Relaxed structures: AgInAsCl

Biaxial strain was applied to AgInAsCl in the (0001) plane. Positive strain is tensile. Indices refer to the conventional cell of the ordered crystal (P3m1). The atoms and the rest of the lattice relaxed, so that the only stress is the imposed one.

AgInAsCl (P3m1), relaxed in BLYP (VASP):
{"group": "P3m1", "cell": {"a": 4.44, "c": 7.335}, "sites": [["Ag", "1c", "2/3", "1/3", 0.0299], ["As", "1c", "2/3", "1/3", 0.3804], ["Cl", "1a", 0, 0, 0.8555], ["In", "1a", 0, 0, 0.4881]]}

AgInAsCl (P3m1), relaxed in r2SCAN+rVV10 (VASP):
{"group": "P3m1", "cell": {"a": 4.265, "c": 7.006}, "sites": [["Ag", "1c", "2/3", "1/3", 0.0244], ["As", "1c", "2/3", "1/3", 0.3814], ["Cl", "1a", 0, 0, 0.8601], ["In", "1a", 0, 0, 0.4881]]}

AgInAsCl (P3m1), relaxed in LDA (CP2K):
{"group": "P3m1", "cell": {"a": 4.227, "c": 6.854}, "sites": [["Ag", "1c", "2/3", "1/3", 0.0161], ["As", "1c", "2/3", "1/3", 0.3784], ["Cl", "1a", 0, 0, 0.8689], ["In", "1a", 0, 0, 0.4906]]}

AgInAsCl (P3m1), -2% biaxial strain in the (0001) plane, relaxed in r2SCAN (our DFT code):
{"group": "P3m1", "cell": {"a": 4.201, "c": 7.185}, "sites": [["Ag", "1c", "2/3", "1/3", 0.0296], ["As", "1c", "2/3", "1/3", 0.3782], ["Cl", "1a", 0, 0, 0.8545], ["In", "1a", 0, 0, 0.4917]]}

AgInAsCl (P3m1), -2% biaxial strain in the (0001) plane, relaxed in PBEsol (our DFT code):
{"group": "P3m1", "cell": {"a": 4.179, "c": 7.063}, "sites": [["Ag", "1c", "2/3", "1/3", 0.0242], ["As", "1c", "2/3", "1/3", 0.3755], ["Cl", "1a", 0, 0, 0.8615], ["In", "1a", 0, 0, 0.4929]]}

AgInAsCl (P3m1), -2% biaxial strain in the (0001) plane, relaxed in BLYP (VASP):
{"group": "P3m1", "cell": {"a": 4.351, "c": 7.426}, "sites": [["Ag", "1c", "2/3", "1/3", 0.032], ["As", "1c", "2/3", "1/3", 0.3779], ["Cl", "1a", 0, 0, 0.8533], ["In", "1a", 0, 0, 0.4907]]}

AgInAsCl (P3m1), -2% biaxial strain in the (0001) plane, relaxed in r2SCAN+rVV10 (VASP):
{"group": "P3m1", "cell": {"a": 4.18, "c": 7.138}, "sites": [["Ag", "1c", "2/3", "1/3", 0.0283], ["As", "1c", "2/3", "1/3", 0.3776], ["Cl", "1a", 0, 0, 0.8561], ["In", "1a", 0, 0, 0.492]]}

AgInAsCl (P3m1), -2% biaxial strain in the (0001) plane, relaxed in LDA (CP2K):
{"group": "P3m1", "cell": {"a": 4.142, "c": 6.981}, "sites": [["Ag", "1c", "2/3", "1/3", 0.0202], ["As", "1c", "2/3", "1/3", 0.3747], ["Cl", "1a", 0, 0, 0.8648], ["In", "1a", 0, 0, 0.4943]]}

AgInAsCl (P3m1), -1% biaxial strain in the (0001) plane, relaxed in r2SCAN (our DFT code):
{"group": "P3m1", "cell": {"a": 4.243, "c": 7.123}, "sites": [["Ag", "1c", "2/3", "1/3", 0.0279], ["As", "1c", "2/3", "1/3", 0.3801], ["Cl", "1a", 0, 0, 0.8562], ["In", "1a", 0, 0, 0.4898]]}

AgInAsCl (P3m1), -1% biaxial strain in the (0001) plane, relaxed in PBEsol (our DFT code):
{"group": "P3m1", "cell": {"a": 4.222, "c": 7.001}, "sites": [["Ag", "1c", "2/3", "1/3", 0.0224], ["As", "1c", "2/3", "1/3", 0.3773], ["Cl", "1a", 0, 0, 0.8633], ["In", "1a", 0, 0, 0.491]]}

AgInAsCl (P3m1), -1% biaxial strain in the (0001) plane, relaxed in BLYP (VASP):
{"group": "P3m1", "cell": {"a": 4.395, "c": 7.381}, "sites": [["Ag", "1c", "2/3", "1/3", 0.031], ["As", "1c", "2/3", "1/3", 0.3791], ["Cl", "1a", 0, 0, 0.8544], ["In", "1a", 0, 0, 0.4894]]}

AgInAsCl (P3m1), -1% biaxial strain in the (0001) plane, relaxed in r2SCAN+rVV10 (VASP):
{"group": "P3m1", "cell": {"a": 4.223, "c": 7.071}, "sites": [["Ag", "1c", "2/3", "1/3", 0.0263], ["As", "1c", "2/3", "1/3", 0.3795], ["Cl", "1a", 0, 0, 0.8581], ["In", "1a", 0, 0, 0.49]]}

AgInAsCl (P3m1), -1% biaxial strain in the (0001) plane, relaxed in LDA (CP2K):
{"group": "P3m1", "cell": {"a": 4.185, "c": 6.917}, "sites": [["Ag", "1c", "2/3", "1/3", 0.0181], ["As", "1c", "2/3", "1/3", 0.3766], ["Cl", "1a", 0, 0, 0.8669], ["In", "1a", 0, 0, 0.4925]]}

AgInAsCl (P3m1), +1% biaxial strain in the (0001) plane, relaxed in r2SCAN (our DFT code):
{"group": "P3m1", "cell": {"a": 4.329, "c": 7.002}, "sites": [["Ag", "1c", "2/3", "1/3", 0.0244], ["As", "1c", "2/3", "1/3", 0.3836], ["Cl", "1a", 0, 0, 0.8597], ["In", "1a", 0, 0, 0.4863]]}

AgInAsCl (P3m1), +1% biaxial strain in the (0001) plane, relaxed in PBEsol (our DFT code):
{"group": "P3m1", "cell": {"a": 4.307, "c": 6.88}, "sites": [["Ag", "1c", "2/3", "1/3", 0.0189], ["As", "1c", "2/3", "1/3", 0.3809], ["Cl", "1a", 0, 0, 0.8668], ["In", "1a", 0, 0, 0.4874]]}

AgInAsCl (P3m1), +1% biaxial strain in the (0001) plane, relaxed in BLYP (VASP):
{"group": "P3m1", "cell": {"a": 4.484, "c": 7.291}, "sites": [["Ag", "1c", "2/3", "1/3", 0.029], ["As", "1c", "2/3", "1/3", 0.3817], ["Cl", "1a", 0, 0, 0.8565], ["In", "1a", 0, 0, 0.4868]]}

AgInAsCl (P3m1), +1% biaxial strain in the (0001) plane, relaxed in r2SCAN+rVV10 (VASP):
{"group": "P3m1", "cell": {"a": 4.308, "c": 6.94}, "sites": [["Ag", "1c", "2/3", "1/3", 0.0225], ["As", "1c", "2/3", "1/3", 0.3834], ["Cl", "1a", 0, 0, 0.862], ["In", "1a", 0, 0, 0.4862]]}

AgInAsCl (P3m1), +1% biaxial strain in the (0001) plane, relaxed in LDA (CP2K):
{"group": "P3m1", "cell": {"a": 4.269, "c": 6.791}, "sites": [["Ag", "1c", "2/3", "1/3", 0.014], ["As", "1c", "2/3", "1/3", 0.3802], ["Cl", "1a", 0, 0, 0.8709], ["In", "1a", 0, 0, 0.4889]]}

AgInAsCl (P3m1), +2% biaxial strain in the (0001) plane, relaxed in r2SCAN (our DFT code):
{"group": "P3m1", "cell": {"a": 4.372, "c": 6.942}, "sites": [["Ag", "1c", "2/3", "1/3", 0.0227], ["As", "1c", "2/3", "1/3", 0.3853], ["Cl", "1a", 0, 0, 0.8614], ["In", "1a", 0, 0, 0.4846]]}

AgInAsCl (P3m1), +2% biaxial strain in the (0001) plane, relaxed in PBEsol (our DFT code):
{"group": "P3m1", "cell": {"a": 4.35, "c": 6.82}, "sites": [["Ag", "1c", "2/3", "1/3", 0.0171], ["As", "1c", "2/3", "1/3", 0.3827], ["Cl", "1a", 0, 0, 0.8685], ["In", "1a", 0, 0, 0.4857]]}

AgInAsCl (P3m1), +2% biaxial strain in the (0001) plane, relaxed in BLYP (VASP):
{"group": "P3m1", "cell": {"a": 4.529, "c": 7.251}, "sites": [["Ag", "1c", "2/3", "1/3", 0.0282], ["As", "1c", "2/3", "1/3", 0.3828], ["Cl", "1a", 0, 0, 0.8573], ["In", "1a", 0, 0, 0.4857]]}

AgInAsCl (P3m1), +2% biaxial strain in the (0001) plane, relaxed in r2SCAN+rVV10 (VASP):
{"group": "P3m1", "cell": {"a": 4.351, "c": 6.875}, "sites": [["Ag", "1c", "2/3", "1/3", 0.0204], ["As", "1c", "2/3", "1/3", 0.3853], ["Cl", "1a", 0, 0, 0.864], ["In", "1a", 0, 0, 0.4843]]}

AgInAsCl (P3m1), +2% biaxial strain in the (0001) plane, relaxed in LDA (CP2K):
{"group": "P3m1", "cell": {"a": 4.311, "c": 6.728}, "sites": [["Ag", "1c", "2/3", "1/3", 0.0119], ["As", "1c", "2/3", "1/3", 0.382], ["Cl", "1a", 0, 0, 0.8729], ["In", "1a", 0, 0, 0.4872]]}

AgInAsCl (P3m1), +2% biaxial strain in the (0001) plane, other dimensions held, relaxed in r2SCAN (our DFT code):
{"group": "P3m1", "cell": {"a": 4.372, "c": 7.062}, "sites": [["Ag", "1c", "2/3", "1/3", 0.0265], ["As", "1c", "2/3", "1/3", 0.3841], ["Cl", "1a", 0, 0, 0.8578], ["In", "1a", 0, 0, 0.4856]]}

AgInAsCl (P3m1), +2% biaxial strain in the (0001) plane, other dimensions held, relaxed in PBEsol (our DFT code):
{"group": "P3m1", "cell": {"a": 4.35, "c": 6.94}, "sites": [["Ag", "1c", "2/3", "1/3", 0.0212], ["As", "1c", "2/3", "1/3", 0.3813], ["Cl", "1a", 0, 0, 0.8649], ["In", "1a", 0, 0, 0.4866]]}

AgInAsCl (P3m1), +2% biaxial strain in the (0001) plane, other dimensions held, relaxed in BLYP (VASP):
{"group": "P3m1", "cell": {"a": 4.529, "c": 7.336}, "sites": [["Ag", "1c", "2/3", "1/3", 0.0306], ["As", "1c", "2/3", "1/3", 0.3821], ["Cl", "1a", 0, 0, 0.855], ["In", "1a", 0, 0, 0.4863]]}

AgInAsCl (P3m1), +2% biaxial strain in the (0001) plane, other dimensions held, relaxed in r2SCAN+rVV10 (VASP):
{"group": "P3m1", "cell": {"a": 4.351, "c": 7.006}, "sites": [["Ag", "1c", "2/3", "1/3", 0.0246], ["As", "1c", "2/3", "1/3", 0.3837], ["Cl", "1a", 0, 0, 0.8601], ["In", "1a", 0, 0, 0.4855]]}

AgInAsCl (P3m1), +2% biaxial strain in the (0001) plane, other dimensions held, relaxed in LDA (CP2K):
{"group": "P3m1", "cell": {"a": 4.311, "c": 6.854}, "sites": [["Ag", "1c", "2/3", "1/3", 0.016], ["As", "1c", "2/3", "1/3", 0.3805], ["Cl", "1a", 0, 0, 0.8694], ["In", "1a", 0, 0, 0.4881]]}
